Relaxed structures: Al3NP2

One point defect at a time was put into Al3NP2: N vacancy (4-fold site); P-on-Al antisite (site 2 of 6). The perfect cell has 36 atoms. Its lattice was held, and the atoms relaxed.

Al3NP2 (P3m1), relaxed in r2SCAN (VASP):
{"group": "P3m1", "cell": {"a": 3.634, "c": 17.654}, "sites": [["Al", "1a", 0, 0, 0.2043], ["Al", "1a", 0, 0, 0.4618], ["Al", "1a", 0, 0, 0.8339], ["Al", "1b", "1/3", "2/3", 0.0193], ["Al", "1b", "1/3", "2/3", 0.3313], ["Al", "1b", "1/3", "2/3", 0.6487], ["N", "1a", 0, 0, 0.3552], ["N", "1b", "1/3", "2/3", 0.2273], ["P", "1a", 0, 0, 0.0699], ["P", "1a", 0, 0, 0.6994], ["P", "1b", "1/3", "2/3", 0.5142], ["P", "1b", "1/3", "2/3", 0.8848]]}

Al3NP2 (P3m1), relaxed in PBEsol (Quantum ESPRESSO):
{"group": "P3m1", "cell": {"a": 3.631, "c": 17.66}, "sites": [["Al", "1a", 0, 0, 0.205], ["Al", "1a", 0, 0, 0.4613], ["Al", "1a", 0, 0, 0.8339], ["Al", "1c", "2/3", "1/3", 0.0195], ["Al", "1c", "2/3", "1/3", 0.3315], ["Al", "1c", "2/3", "1/3", 0.6483], ["N", "1a", 0, 0, 0.3542], ["N", "1c", "2/3", "1/3", 0.2271], ["P", "1a", 0, 0, 0.0706], ["P", "1a", 0, 0, 0.6995], ["P", "1c", "2/3", "1/3", 0.514], ["P", "1c", "2/3", "1/3", 0.8851]]}

Al3NP2 (P3m1), relaxed in MS0 (VASP):
{"group": "P3m1", "cell": {"a": 3.648, "c": 17.648}, "sites": [["Al", "1a", 0, 0, 0.2041], ["Al", "1a", 0, 0, 0.462], ["Al", "1a", 0, 0, 0.8342], ["Al", "1b", "1/3", "2/3", 0.0195], ["Al", "1b", "1/3", "2/3", 0.3313], ["Al", "1b", "1/3", "2/3", 0.6488], ["N", "1a", 0, 0, 0.3553], ["N", "1b", "1/3", "2/3", 0.2274], ["P", "1a", 0, 0, 0.0697], ["P", "1a", 0, 0, 0.6992], ["P", "1b", "1/3", "2/3", 0.514], ["P", "1b", "1/3", "2/3", 0.8846]]}

Al3NP2 (P3m1), relaxed in rSCAN (VASP):
{"group": "P3m1", "cell": {"a": 3.631, "c": 17.627}, "sites": [["Al", "1a", 0, 0, 0.1661], ["Al", "1a", 0, 0, 0.5383], ["Al", "1a", 0, 0, 0.7955], ["Al", "1c", "2/3", "1/3", 0.3514], ["Al", "1c", "2/3", "1/3", 0.6686], ["Al", "1c", "2/3", "1/3", 0.9806], ["N", "1a", 0, 0, 0.645], ["N", "1c", "2/3", "1/3", 0.7726], ["P", "1a", 0, 0, 0.3007], ["P", "1a", 0, 0, 0.93], ["P", "1c", "2/3", "1/3", 0.1152], ["P", "1c", "2/3", "1/3", 0.486]]}

A neutral N vacancy (4-fold site) in Al3NP2 (P3m1), 36-atom cell, spin-polarized, relaxed in r2SCAN (VASP):
{"group": "P31m", "cell": {"a": 6.294, "c": 17.654}, "sites": [["Al", "1a", 0, 0, 0.2064], ["Al", "1a", 0, 0, 0.4387], ["Al", "1a", 0, 0, 0.8345], ["Al", "2b", "1/3", "2/3", 0.2053], ["Al", "2b", "1/3", "2/3", 0.4654], ["Al", "2b", "1/3", "2/3", 0.8322], ["Al", "3c", 0, 0.3296, 0.6464], ["Al", "3c", 0, 0.3331, 0.0195], ["Al", "3c", 0, 0.376, 0.3356], ["N", "2b", "1/3", "2/3", 0.3572], ["N", "3c", 0, 0.3327, 0.2314], ["P", "1a", 0, 0, 0.0717], ["P", "1a", 0, 0, 0.7006], ["P", "2b", "1/3", "2/3", 0.0712], ["P", "2b", "1/3", "2/3", 0.6972], ["P", "3c", 0, 0.3187, 0.5111], ["P", "3c", 0, 0.3347, 0.8849]]}

A neutral N vacancy (4-fold site) in Al3NP2 (P3m1), 36-atom cell, spin-polarized, relaxed in PBEsol (Quantum ESPRESSO) (doubtful):
{"group": "P31m", "cell": {"a": 6.289, "c": 17.66}, "sites": [["Al", "1a", 0, 0, 0.1648], ["Al", "1a", 0, 0, 0.5639], ["Al", "1a", 0, 0, 0.7933], ["Al", "2b", "1/3", "2/3", 0.1685], ["Al", "2b", "1/3", "2/3", 0.5343], ["Al", "2b", "1/3", "2/3", 0.7939], ["Al", "3c", 0, 0.6236, 0.664], ["Al", "3c", 0, 0.6665, 0.9804], ["Al", "3c", 0, 0.6718, 0.3541], ["N", "2b", "1/3", "2/3", 0.6429], ["N", "3c", 0, 0.6687, 0.7684], ["P", "1a", 0, 0, 0.2985], ["P", "1a", 0, 0, 0.928], ["P", "2b", "1/3", "2/3", 0.3034], ["P", "2b", "1/3", "2/3", 0.9281], ["P", "3c", 0, 0.6643, 0.1149], ["P", "3c", 0, 0.6847, 0.4893]]}

A neutral N vacancy (4-fold site) in Al3NP2 (P3m1), 36-atom cell, spin-polarized, relaxed in MS0 (VASP):
{"group": "P31m", "cell": {"a": 6.319, "c": 17.648}, "sites": [["Al", "1a", 0, 0, 0.2062], ["Al", "1a", 0, 0, 0.4408], ["Al", "1a", 0, 0, 0.8346], ["Al", "2b", "1/3", "2/3", 0.2046], ["Al", "2b", "1/3", "2/3", 0.4656], ["Al", "2b", "1/3", "2/3", 0.8326], ["Al", "3c", 0, 0.3298, 0.647], ["Al", "3c", 0, 0.3329, 0.0195], ["Al", "3c", 0, 0.3768, 0.3351], ["N", "2b", "1/3", "2/3", 0.3573], ["N", "3c", 0, 0.3333, 0.2311], ["P", "1a", 0, 0, 0.0713], ["P", "1a", 0, 0, 0.7005], ["P", "2b", "1/3", "2/3", 0.0704], ["P", "2b", "1/3", "2/3", 0.6974], ["P", "3c", 0, 0.3199, 0.5116], ["P", "3c", 0, 0.3344, 0.8847]]}

A neutral N vacancy (4-fold site) in Al3NP2 (P3m1), 36-atom cell, spin-polarized, relaxed in rSCAN (VASP):
{"group": "P31m", "cell": {"a": 6.289, "c": 17.627}, "sites": [["Al", "1a", 0, 0, 0.2064], ["Al", "1a", 0, 0, 0.4389], ["Al", "1a", 0, 0, 0.8345], ["Al", "2b", "1/3", "2/3", 0.2054], ["Al", "2b", "1/3", "2/3", 0.4653], ["Al", "2b", "1/3", "2/3", 0.8323], ["Al", "3c", 0, 0.3297, 0.6464], ["Al", "3c", 0, 0.3331, 0.0196], ["Al", "3c", 0, 0.3764, 0.3355], ["N", "2b", "1/3", "2/3", 0.3571], ["N", "3c", 0, 0.3324, 0.2314], ["P", "1a", 0, 0, 0.0717], ["P", "1a", 0, 0, 0.7005], ["P", "2b", "1/3", "2/3", 0.0712], ["P", "2b", "1/3", "2/3", 0.6973], ["P", "3c", 0, 0.3187, 0.511], ["P", "3c", 0, 0.3346, 0.885]]}

A neutral P-on-Al antisite (site 2 of 6) in Al3NP2 (P3m1), 36-atom cell, relaxed in r2SCAN (VASP):
{"group": "P31m", "cell": {"a": 6.294, "c": 17.654}, "sites": [["Al", "1a", 0, 0, 0.2047], ["Al", "1a", 0, 0, 0.4638], ["Al", "2b", "1/3", "2/3", 0.2149], ["Al", "2b", "1/3", "2/3", 0.4534], ["Al", "2b", "1/3", "2/3", 0.8318], ["Al", "3c", 0, 0.3227, 0.3318], ["Al", "3c", 0, 0.3372, 0.6429], ["Al", "3c", 0, 0.3388, 0.0271], ["N", "1a", 0, 0, 0.3568], ["N", "2b", "1/3", "2/3", 0.3469], ["N", "3c", 0, 0.3246, 0.2284], ["P", "1a", 0, 0, 0.0703], ["P", "1a", 0, 0, 0.6806], ["P", "1a", 0, 0, 0.8435], ["P", "2b", "1/3", "2/3", 0.0777], ["P", "2b", "1/3", "2/3", 0.6979], ["P", "3c", 0, 0.3228, 0.8906], ["P", "3c", 0, 0.3415, 0.5076]]}

A neutral P-on-Al antisite (site 2 of 6) in Al3NP2 (P3m1), 36-atom cell, relaxed in PBEsol (Quantum ESPRESSO):
{"group": "P31m", "cell": {"a": 6.289, "c": 17.66}, "sites": [["Al", "1a", 0, 0, 0.5369], ["Al", "1a", 0, 0, 0.7949], ["Al", "2b", "1/3", "2/3", 0.1686], ["Al", "2b", "1/3", "2/3", 0.5461], ["Al", "2b", "1/3", "2/3", 0.7856], ["Al", "3c", 0, 0.6614, 0.9738], ["Al", "3c", 0, 0.6647, 0.3567], ["Al", "3c", 0, 0.6761, 0.668], ["N", "1a", 0, 0, 0.6442], ["N", "2b", "1/3", "2/3", 0.6531], ["N", "3c", 0, 0.6741, 0.7721], ["P", "1a", 0, 0, 0.1586], ["P", "1a", 0, 0, 0.3137], ["P", "1a", 0, 0, 0.9295], ["P", "2b", "1/3", "2/3", 0.3022], ["P", "2b", "1/3", "2/3", 0.9226], ["P", "3c", 0, 0.6596, 0.4915], ["P", "3c", 0, 0.6768, 0.1099]]}

A neutral P-on-Al antisite (site 2 of 6) in Al3NP2 (P3m1), 36-atom cell, relaxed in MS0 (VASP):
{"group": "P31m", "cell": {"a": 6.319, "c": 17.648}, "sites": [["Al", "1a", 0, 0, 0.2045], ["Al", "1a", 0, 0, 0.4649], ["Al", "2b", "1/3", "2/3", 0.2151], ["Al", "2b", "1/3", "2/3", 0.4529], ["Al", "2b", "1/3", "2/3", 0.8321], ["Al", "3c", 0, 0.3215, 0.3317], ["Al", "3c", 0, 0.3383, 0.6428], ["Al", "3c", 0, 0.3386, 0.0276], ["N", "1a", 0, 0, 0.3576], ["N", "2b", "1/3", "2/3", 0.3464], ["N", "3c", 0, 0.3234, 0.2285], ["P", "1a", 0, 0, 0.0702], ["P", "1a", 0, 0, 0.6775], ["P", "1a", 0, 0, 0.8453], ["P", "2b", "1/3", "2/3", 0.0777], ["P", "2b", "1/3", "2/3", 0.6977], ["P", "3c", 0, 0.3218, 0.891], ["P", "3c", 0, 0.3427, 0.5072]]}

A neutral P-on-Al antisite (site 2 of 6) in Al3NP2 (P3m1), 36-atom cell, relaxed in rSCAN (VASP):
{"group": "P31m", "cell": {"a": 6.289, "c": 17.627}, "sites": [["Al", "1a", 0, 0, 0.2049], ["Al", "1a", 0, 0, 0.4635], ["Al", "2b", "1/3", "2/3", 0.2153], ["Al", "2b", "1/3", "2/3", 0.4531], ["Al", "2b", "1/3", "2/3", 0.8318], ["Al", "3c", 0, 0.3225, 0.332], ["Al", "3c", 0, 0.3372, 0.6427], ["Al", "3c", 0, 0.3388, 0.0273], ["N", "1a", 0, 0, 0.3567], ["N", "2b", "1/3", "2/3", 0.3466], ["N", "3c", 0, 0.3244, 0.2286], ["P", "1a", 0, 0, 0.0705], ["P", "1a", 0, 0, 0.6803], ["P", "1a", 0, 0, 0.8435], ["P", "2b", "1/3", "2/3", 0.0779], ["P", "2b", "1/3", "2/3", 0.6978], ["P", "3c", 0, 0.3229, 0.8907], ["P", "3c", 0, 0.3416, 0.5073]]}
